Relaxed structures: Ta2Mo2S7Se

Biaxial strain was applied to Ta2Mo2S7Se in the (0001) plane. Positive strain is tensile. The atoms and the rest of the lattice relaxed, so that the only stress is the imposed one.

Ta2Mo2S7Se (P3m1), relaxed in PBE+D3(BJ) (VASP):
{"group": "P3m1", "cell": {"a": 3.243, "c": 24.192}, "sites": [["Mo", "1b", "1/3", "2/3", 0.873], ["Mo", "1c", "2/3", "1/3", 0.1287], ["S", "1b", "1/3", "2/3", 0.1914], ["S", "1b", "1/3", "2/3", 0.5596], ["S", "1b", "1/3", "2/3", 0.6907], ["S", "1c", "2/3", "1/3", 0.3101], ["S", "1c", "2/3", "1/3", 0.4412], ["S", "1c", "2/3", "1/3", 0.8096], ["S", "1c", "2/3", "1/3", 0.9364], ["Se", "1b", "1/3", "2/3", 0.0584], ["Ta", "1b", "1/3", "2/3", 0.3757], ["Ta", "1c", "2/3", "1/3", 0.6251]]}

Ta2Mo2S7Se (P3m1), -0.75% biaxial strain in the (0001) plane, relaxed in PBE+D3(BJ) (VASP):
{"group": "P3m1", "cell": {"a": 3.219, "c": 24.241}, "sites": [["Mo", "1b", "1/3", "2/3", 0.8729], ["Mo", "1c", "2/3", "1/3", 0.1288], ["S", "1b", "1/3", "2/3", 0.1917], ["S", "1b", "1/3", "2/3", 0.5594], ["S", "1b", "1/3", "2/3", 0.6909], ["S", "1c", "2/3", "1/3", 0.3099], ["S", "1c", "2/3", "1/3", 0.4415], ["S", "1c", "2/3", "1/3", 0.8093], ["S", "1c", "2/3", "1/3", 0.9365], ["Se", "1b", "1/3", "2/3", 0.0583], ["Ta", "1b", "1/3", "2/3", 0.3758], ["Ta", "1c", "2/3", "1/3", 0.625]]}

Ta2Mo2S7Se (P3m1), +0.75% biaxial strain in the (0001) plane, relaxed in PBE+D3(BJ) (VASP):
{"group": "P3m1", "cell": {"a": 3.267, "c": 24.143}, "sites": [["Mo", "1b", "1/3", "2/3", 0.8731], ["Mo", "1c", "2/3", "1/3", 0.1286], ["S", "1b", "1/3", "2/3", 0.1911], ["S", "1b", "1/3", "2/3", 0.5599], ["S", "1b", "1/3", "2/3", 0.6906], ["S", "1c", "2/3", "1/3", 0.3103], ["S", "1c", "2/3", "1/3", 0.441], ["S", "1c", "2/3", "1/3", 0.8098], ["S", "1c", "2/3", "1/3", 0.9363], ["Se", "1b", "1/3", "2/3", 0.0586], ["Ta", "1b", "1/3", "2/3", 0.3757], ["Ta", "1c", "2/3", "1/3", 0.6251]]}

Ta2Mo2S7Se (P3m1), +1.5% biaxial strain in the (0001) plane, relaxed in PBE+D3(BJ) (VASP):
{"group": "P3m1", "cell": {"a": 3.291, "c": 24.094}, "sites": [["Mo", "1b", "1/3", "2/3", 0.8732], ["Mo", "1c", "2/3", "1/3", 0.1286], ["S", "1b", "1/3", "2/3", 0.1908], ["S", "1b", "1/3", "2/3", 0.5601], ["S", "1b", "1/3", "2/3", 0.6904], ["S", "1c", "2/3", "1/3", 0.3104], ["S", "1c", "2/3", "1/3", 0.4407], ["S", "1c", "2/3", "1/3", 0.8101], ["S", "1c", "2/3", "1/3", 0.9362], ["Se", "1b", "1/3", "2/3", 0.0587], ["Ta", "1b", "1/3", "2/3", 0.3757], ["Ta", "1c", "2/3", "1/3", 0.6251]]}

Ta2Mo2S7Se (P3m1), +1.5% biaxial strain in the (0001) plane, other dimensions held, relaxed in PBE+D3(BJ) (VASP):
{"group": "P3m1", "cell": {"a": 3.291, "c": 24.19}, "sites": [["Mo", "1b", "1/3", "2/3", 0.8732], ["Mo", "1c", "2/3", "1/3", 0.1286], ["S", "1b", "1/3", "2/3", 0.1906], ["S", "1b", "1/3", "2/3", 0.5603], ["S", "1b", "1/3", "2/3", 0.6901], ["S", "1c", "2/3", "1/3", 0.3107], ["S", "1c", "2/3", "1/3", 0.4405], ["S", "1c", "2/3", "1/3", 0.8103], ["S", "1c", "2/3", "1/3", 0.936], ["Se", "1b", "1/3", "2/3", 0.059], ["Ta", "1b", "1/3", "2/3", 0.3757], ["Ta", "1c", "2/3", "1/3", 0.6251]]}
